Crystal record: MgBeZn2Se4 (Aem2)

MgBeZn2Se4 was modelled from MgCdZn2Se4 (I-42m) by replacing Cd by Be, then rearranging the Mg and Zn atoms into a pattern of space group Aem2.

We optimised the atoms and lattice with plane-wave HSE06 in VASP, keeping the symmetry. For comparison we relaxed it with r2SCAN (VASP) and the machine-learned potential MACE-MPA-0.

Computing times, on virtual CPUs of a shared AMD EPYC server
Method | k-points | One run
HSE06 (VASP) | 3×3×3 | not given
r2SCAN (VASP) | 4×4×4 | not given
TASK (GPAW) | 4×4×4 | 20 min on 8 CPUs
PBE0 (VASP) | 3×3×2 | not given
MACE-MPA-0 | n/a | under 1 s on 1 CPU
One run is the wall time to compute the 16-atom cell from scratch, at fixed geometry with those k-points, plus any analysis of its bands, orbitals and charges, which differs between methods. Semilocal runs correct the energies, forces and stresses of HSE06 (VASP) for a coarse k-mesh, and a single run's time leaves them out.

The HSE06 k-mesh is coarse, which can put its gap about 0.05 eV off.

The crystal is orthorhombic, Aem2 (No. 39), with a = 7.935 Å, b = 7.925 Å, c = 11.275 Å. Its sites are Zn 4c (0.746, 1/4, 1/4), 4b (1/2, 0, 0.4995); Mg 4a (0, 0, 0.0005); Se 8d (0.257, 0.017, 0.3652), 4c (0.019, 1/4, 0.1402), 4c (0.484, 1/4, 0.1295); Be 4c (0.256, 1/4, 0.2499). Mg has 4 Se at 2.54 to 2.55 Å; Be has 4 Se at 2.25 to 2.26 Å; Zn has 4 Se at 2.46 to 2.49 Å.

Property | Method and value
Band gap (eV) | HSE06 gives 3.13, r2SCAN gives 2.69
Formation energy (eV/atom) | HSE06 gives −0.997, r2SCAN gives −0.999, MACE-MPA-0 gives −0.852
Volume per atom (Å³) | HSE06 gives 22.16, r2SCAN gives 22.03, MACE-MPA-0 gives 22.83
Bulk modulus (GPa) | MACE-MPA-0 gives 59
Harmonic-mean electron mass (m_e) | r2SCAN gives 0.182
Harmonic-mean hole mass (m_e) | r2SCAN gives 0.40

In HSE06 the gap is direct in this ordered cell; the valence edge is mainly Se p; the conduction edge is mainly Se s and Zn s.

At 0 K, MACE-MPA-0 finds no imaginary vibration in a supercell of 64 atoms. In HSE06 another ordering, of space group Fmm2, lies 7 meV/atom lower.